Relaxed structures: Au5Sn

The amount of Pt in Au5Sn was varied, by putting it in place of one Sn atom in cells of 48 and 24 atoms. In each cell the atoms and the lattice relaxed.

Pt substituting for Sn in Au5Sn (R32), 12.5% Pt, relaxed in r2SCAN:
{"group": "R32", "cell": {"a": 10.207, "c": 29.102}, "sites": [["Au", "6c", 0, 0, 0.1654], ["Au", "6c", 0, 0, 0.3349], ["Au", "18f", 0.0008, 0.5009, 0.8343], ["Au", "18f", 0.0008, 0.3317, 0.0838], ["Au", "18f", 0.0016, 0.8358, 0.2509], ["Au", "18f", 0.0016, 0.8331, 0.5836], ["Au", "18f", 0.0017, 0.8356, 0.0821], ["Au", "18f", 0.0067, 0.5028, 0.6659], ["Pt", "3a", 0, 0, 0], ["Sn", "3b", 0, 0, 0.5], ["Sn", "9d", 0, 0.4993, 0], ["Sn", "9e", 0, 0.5017, 0.5]]}

Pt substituting for Sn in Au5Sn (R32), 12.5% Pt, relaxed in PBEsol:
{"group": "R32", "cell": {"a": 10.116, "c": 28.808}, "sites": [["Au", "6c", 0, 0, 0.1652], ["Au", "6c", 0, 0, 0.3351], ["Au", "18f", 0.0007, 0.8358, 0.2507], ["Au", "18f", 0.0008, 0.5009, 0.8345], ["Au", "18f", 0.0009, 0.3357, 0.7503], ["Au", "18f", 0.0023, 0.8358, 0.0822], ["Au", "18f", 0.0024, 0.8331, 0.5835], ["Au", "18f", 0.0065, 0.5028, 0.6656], ["Pt", "3a", 0, 0, 0], ["Sn", "3b", 0, 0, 0.5], ["Sn", "9d", 0, 0.4994, 0], ["Sn", "9e", 0, 0.5013, 0.5]]}

Pt substituting for Sn in Au5Sn (R32), 25% Pt, relaxed in r2SCAN:
{"group": "R32", "cell": {"a": 10.172, "c": 14.525}, "sites": [["Au", "6c", 0, 0, 0.1687], ["Au", "9d", 0, 0.1661, 0], ["Au", "9d", 0, 0.6671, 0], ["Au", "18f", 0.0013, 0.1657, 0.3356], ["Au", "18f", 0.0056, 0.5032, 0.1669], ["Pt", "3b", 0, 0, 0.5], ["Sn", "9e", 0, 0.4984, 0.5]]}

Pt substituting for Sn in Au5Sn (R32), 25% Pt, relaxed in PBEsol:
{"group": "R32", "cell": {"a": 10.087, "c": 14.354}, "sites": [["Au", "6c", 0, 0, 0.1691], ["Au", "9d", 0, 0.1654, 0], ["Au", "9d", 0, 0.6665, 0], ["Au", "18f", 0.0021, 0.1664, 0.3352], ["Au", "18f", 0.0056, 0.503, 0.1675], ["Pt", "3b", 0, 0, 0.5], ["Sn", "9e", 0, 0.4986, 0.5]]}
